Zn6NSbBi2 (Fm-3m)

Zn6NSbBi2 was built from Mg6NAsBi2 (Fm-3m) by replacing Mg by Zn, then replacing As by Sb.

How was it computed?
We optimised the atoms and lattice with plane-wave r2SCAN in VASP, keeping the symmetry. We then ran the hybrid HSE06 (VASP) on the result. For comparison we relaxed it with PBEsol (VASP).

Computing times, on virtual CPUs of a shared Intel Xeon server
Method | k-points | One run
r2SCAN (VASP) | 6×6×6 | not given
r2SCAN (GPAW) | 6×6×6 | 9.4 min on 8 CPUs
PBEsol (VASP) | 6×6×6 | not given
SCAN (VASP) | 6×6×6 | not given
HSE06 (VASP) | 6×6×6 | not given
One run is the wall time to compute the 10-atom cell from scratch, at fixed geometry with those k-points, plus any analysis of its bands, orbitals and charges, which differs between methods. HSE06 (VASP) takes its exact exchange from every second k-point along each axis.

A machine-learned potential finds that this structure, once disturbed, distorts and gains at least 172 meV per atom. HSE06 tends to make a metal's bands too wide and its moments too large, so a GGA is often nearer to measurement. The density of states is a broadened average over interpolated bands, and can be 20% or more from the value at the Fermi level itself.

Where are the atoms?
The crystal is cubic (Fm-3m). Its primitive cell in fractional coordinates:
a, b, c = 6.61, 6.61, 6.61 Å; α, β, γ = 60°, 60°, 60°
N 0.5 0.5 0.5
Zn 0.7174 0.2826 0.2826
Zn 0.2826 0.7174 0.7174
Zn 0.2826 0.7174 0.2826
Zn 0.7174 0.2826 0.7174
Zn 0.2826 0.2826 0.7174
Zn 0.7174 0.7174 0.2826
Sb 0 0 0
Bi 0.25 0.25 0.25
Bi 0.75 0.75 0.75

What does the calculation predict?
Property | Method and value
Formation energy (eV/atom) | r2SCAN gives 0.324, PBEsol gives 0.317
Volume per atom (Å³) | r2SCAN gives 20.42, PBEsol gives 19.99
Density of states at E_F (states/eV per atom) | r2SCAN gives 0.42, HSE06 gives 0.29, PBEsol gives 0.47

It has no band gap in r2SCAN, and the states at the Fermi level are mainly Bi p and Zn s. It has none in HSE06 either. With 8×8×8 k-points in place of 6×6×6, r2SCAN gives a density of states at E_F of 0.38 states/eV per atom. VdW-DF2 in the program VASP disagrees on the volume per atom, giving 24.17 Å³.

What is known of its stability?
At 0 K, the machine-learned potential PET-OMat-S finds it unstable, with imaginary vibration at the zone centre (down to 84i cm⁻¹). In r2SCAN it is unstable against its elements.